Cubic K2WO4 from first principles

K2WO4 was modelled from Na2MoO4 (Fd-3m) by replacing Mo by W, then replacing Na by K.

Method
The geometry is from PBE (Quantum ESPRESSO, 80 Ry cutoff) under symmetry constraints. Single-point runs followed with the hybrid HSE06@PBE (GPAW) and r2SCAN (VASP). Values from the machine-learned potential PET-OMat-S follow a separate relaxation.

Computing times, on virtual CPUs of a shared server
Method | k-points | One run
PBE (Quantum ESPRESSO) | 5×5×5 | 3.8 min on 8 CPUs
r2SCAN (VASP) | 5×5×5 | not given
HSE06@PBE (GPAW) | 3×3×3 | not given
PET-OMat-S | n/a | under 1 s on 1 CPU
One run is the wall time to compute the 14-atom cell from scratch, at fixed geometry with those k-points, plus any analysis of its bands, orbitals and charges, which differs between methods.

Spin-orbit coupling is left out of the properties listed below, though the crystal holds W.

Structure
The crystal is cubic (Fd-3m). Its primitive cell in fractional coordinates:
a, b, c = 7.128, 7.128, 7.128 Å; α, β, γ = 60°, 60°, 60°
O 0.853 0.853 0.853
O 0.809 0.397 0.397
O 0.397 0.397 0.809
O 0.397 0.809 0.397
O 0.853 0.853 0.441
O 0.853 0.441 0.853
O 0.397 0.397 0.397
O 0.441 0.853 0.853
K 0.125 0.125 0.125
K 0.625 0.125 0.125
K 0.125 0.125 0.625
K 0.125 0.625 0.125
W 0.5 0.5 0.5
W 0.75 0.75 0.75

K has 6 O at 2.76 Å; W has 4 O at 1.80 Å.

Properties
Property | Method and value
Band gap (eV) | PBE gives 4.83, HSE06@PBE gives 6.36, r2SCAN gives 5.38
Formation energy (eV/atom) | PBE gives −2.171
Volume per atom (Å³) | PBE gives 18.29, PET-OMat-S gives 18.66
Bulk modulus (GPa) | PET-OMat-S gives 37
Harmonic-mean electron mass (m_e) | PBE gives 0.615
Harmonic-mean hole mass (m_e) | PBE gives 3.32

In PBE the gap is indirect; the valence edge is mainly O p; the conduction edge is mainly K s and O s.

Stability
At 0 K, PET-OMat-S finds no imaginary vibration at the zone centre.